Relaxed structures: In5BAs6

Biaxial strain was applied to In5BAs6 in the (001) plane. Positive strain is tensile. Indices refer to the conventional cell of the ordered crystal (Pm). The atoms and the rest of the lattice relaxed, so that the only stress is the imposed one.

In5BAs6 (Pm), unstable to distortion according to a learned potential, relaxed in PBEsol (GPAW):
{"group": "Pm", "cell": {"a": 7.198, "b": 4.142, "c": 10.184, "beta": 90.5}, "sites": [["As", "1a", 0.0115, 0, 0.9835], ["As", "1a", 0.2923, 0, 0.3597], ["As", "1a", 0.6579, 0, 0.6685], ["As", "1b", 0.1652, 0.5, 0.6255], ["As", "1b", 0.5005, 0.5, 0.0133], ["As", "1b", 0.8816, 0.5, 0.3433], ["B", "1b", 0.1579, 0.5, 0.421], ["In", "1a", 0.0041, 0, 0.7283], ["In", "1a", 0.3274, 0, 0.1044], ["In", "1a", 0.6662, 0, 0.414], ["In", "1b", 0.4858, 0.5, 0.7547], ["In", "1b", 0.8497, 0.5, 0.0837]]}

In5BAs6 (Pm), -1% biaxial strain in the (001) plane, relaxed in r2SCAN (VASP):
{"group": "Pm", "cell": {"a": 7.174, "b": 4.128, "c": 10.286, "beta": 90.54}, "sites": [["As", "1a", 0.0115, 0, 0.9831], ["As", "1a", 0.2937, 0, 0.3583], ["As", "1a", 0.658, 0, 0.6681], ["As", "1b", 0.1649, 0.5, 0.6251], ["As", "1b", 0.5007, 0.5, 0.0121], ["As", "1b", 0.8806, 0.5, 0.3428], ["B", "1b", 0.157, 0.5, 0.4219], ["In", "1a", 0.0042, 0, 0.7294], ["In", "1a", 0.3277, 0, 0.1045], ["In", "1a", 0.6661, 0, 0.4155], ["In", "1b", 0.4858, 0.5, 0.7549], ["In", "1b", 0.8498, 0.5, 0.0844]]}

In5BAs6 (Pm), -1% biaxial strain in the (001) plane, relaxed in PBEsol (GPAW):
{"group": "Pm", "cell": {"a": 7.126, "b": 4.1, "c": 10.244, "beta": 90.49}, "sites": [["As", "1a", 0.0119, 0, 0.9822], ["As", "1a", 0.2924, 0, 0.3594], ["As", "1a", 0.6571, 0, 0.6676], ["As", "1b", 0.1654, 0.5, 0.6242], ["As", "1b", 0.5004, 0.5, 0.0128], ["As", "1b", 0.8817, 0.5, 0.3427], ["B", "1b", 0.1591, 0.5, 0.4208], ["In", "1a", 0.0043, 0, 0.7288], ["In", "1a", 0.3269, 0, 0.1057], ["In", "1a", 0.666, 0, 0.4148], ["In", "1b", 0.4846, 0.5, 0.7562], ["In", "1b", 0.8502, 0.5, 0.0847]]}

In5BAs6 (Pm), +1% biaxial strain in the (001) plane, relaxed in r2SCAN (VASP):
{"group": "Pm", "cell": {"a": 7.319, "b": 4.212, "c": 10.175, "beta": 90.58}, "sites": [["As", "1a", 0.011, 0, 0.9854], ["As", "1a", 0.2937, 0, 0.3589], ["As", "1a", 0.6593, 0, 0.6697], ["As", "1b", 0.1645, 0.5, 0.6275], ["As", "1b", 0.501, 0.5, 0.013], ["As", "1b", 0.8806, 0.5, 0.3439], ["B", "1b", 0.1544, 0.5, 0.4224], ["In", "1a", 0.0036, 0, 0.7285], ["In", "1a", 0.3287, 0, 0.102], ["In", "1a", 0.6666, 0, 0.414], ["In", "1b", 0.4877, 0.5, 0.7522], ["In", "1b", 0.8491, 0.5, 0.0825]]}

In5BAs6 (Pm), +1% biaxial strain in the (001) plane, relaxed in PBEsol (GPAW):
{"group": "Pm", "cell": {"a": 7.27, "b": 4.183, "c": 10.125, "beta": 90.52}, "sites": [["As", "1a", 0.0112, 0, 0.9848], ["As", "1a", 0.2922, 0, 0.3602], ["As", "1a", 0.6588, 0, 0.6695], ["As", "1b", 0.165, 0.5, 0.6267], ["As", "1b", 0.5007, 0.5, 0.0137], ["As", "1b", 0.8814, 0.5, 0.3439], ["B", "1b", 0.1565, 0.5, 0.4211], ["In", "1a", 0.0039, 0, 0.7279], ["In", "1a", 0.328, 0, 0.1031], ["In", "1a", 0.6665, 0, 0.4133], ["In", "1b", 0.4868, 0.5, 0.7531], ["In", "1b", 0.8492, 0.5, 0.0827]]}

In5BAs6 (Pm), +2% biaxial strain in the (001) plane, relaxed in r2SCAN (VASP):
{"group": "Pm", "cell": {"a": 7.391, "b": 4.253, "c": 10.12, "beta": 90.6}, "sites": [["As", "1a", 0.0107, 0, 0.9866], ["As", "1a", 0.2937, 0, 0.3593], ["As", "1a", 0.66, 0, 0.6707], ["As", "1b", 0.1642, 0.5, 0.6286], ["As", "1b", 0.5012, 0.5, 0.0135], ["As", "1b", 0.8805, 0.5, 0.3445], ["B", "1b", 0.1529, 0.5, 0.4225], ["In", "1a", 0.0034, 0, 0.728], ["In", "1a", 0.3292, 0, 0.1008], ["In", "1a", 0.667, 0, 0.4134], ["In", "1b", 0.4885, 0.5, 0.7508], ["In", "1b", 0.8488, 0.5, 0.0815]]}

In5BAs6 (Pm), +2% biaxial strain in the (001) plane, relaxed in PBEsol (GPAW):
{"group": "Pm", "cell": {"a": 7.342, "b": 4.225, "c": 10.067, "beta": 90.54}, "sites": [["As", "1a", 0.0109, 0, 0.986], ["As", "1a", 0.292, 0, 0.3606], ["As", "1a", 0.6595, 0, 0.6705], ["As", "1b", 0.1647, 0.5, 0.6278], ["As", "1b", 0.5008, 0.5, 0.0142], ["As", "1b", 0.8813, 0.5, 0.3445], ["B", "1b", 0.1551, 0.5, 0.4211], ["In", "1a", 0.0038, 0, 0.7273], ["In", "1a", 0.3286, 0, 0.1019], ["In", "1a", 0.6668, 0, 0.4127], ["In", "1b", 0.4876, 0.5, 0.7517], ["In", "1b", 0.8488, 0.5, 0.0816]]}

In5BAs6 (Pm), +2% biaxial strain in the (001) plane, other dimensions held, relaxed in r2SCAN (VASP):
{"group": "Pm", "cell": {"a": 7.391, "b": 4.253, "c": 10.23, "beta": 90.57}, "sites": [["As", "1a", 0.0107, 0, 0.9862], ["As", "1a", 0.2941, 0, 0.3586], ["As", "1a", 0.6599, 0, 0.67], ["As", "1b", 0.1641, 0.5, 0.6279], ["As", "1b", 0.5008, 0.5, 0.0126], ["As", "1b", 0.8806, 0.5, 0.3441], ["B", "1b", 0.1529, 0.5, 0.4229], ["In", "1a", 0.0035, 0, 0.7287], ["In", "1a", 0.3289, 0, 0.1013], ["In", "1a", 0.6674, 0, 0.4145], ["In", "1b", 0.4884, 0.5, 0.7512], ["In", "1b", 0.8487, 0.5, 0.0821]]}

In5BAs6 (Pm), +2% biaxial strain in the (001) plane, other dimensions held, relaxed in PBEsol (GPAW):
{"group": "Pm", "cell": {"a": 7.342, "b": 4.225, "c": 10.184, "beta": 90.51}, "sites": [["As", "1a", 0.0108, 0, 0.9856], ["As", "1a", 0.2926, 0, 0.3598], ["As", "1a", 0.6595, 0, 0.6699], ["As", "1b", 0.1645, 0.5, 0.627], ["As", "1b", 0.5004, 0.5, 0.0132], ["As", "1b", 0.8815, 0.5, 0.3441], ["B", "1b", 0.1551, 0.5, 0.4216], ["In", "1a", 0.004, 0, 0.7282], ["In", "1a", 0.3282, 0, 0.1023], ["In", "1a", 0.6674, 0, 0.414], ["In", "1b", 0.4875, 0.5, 0.752], ["In", "1b", 0.8486, 0.5, 0.0823]]}
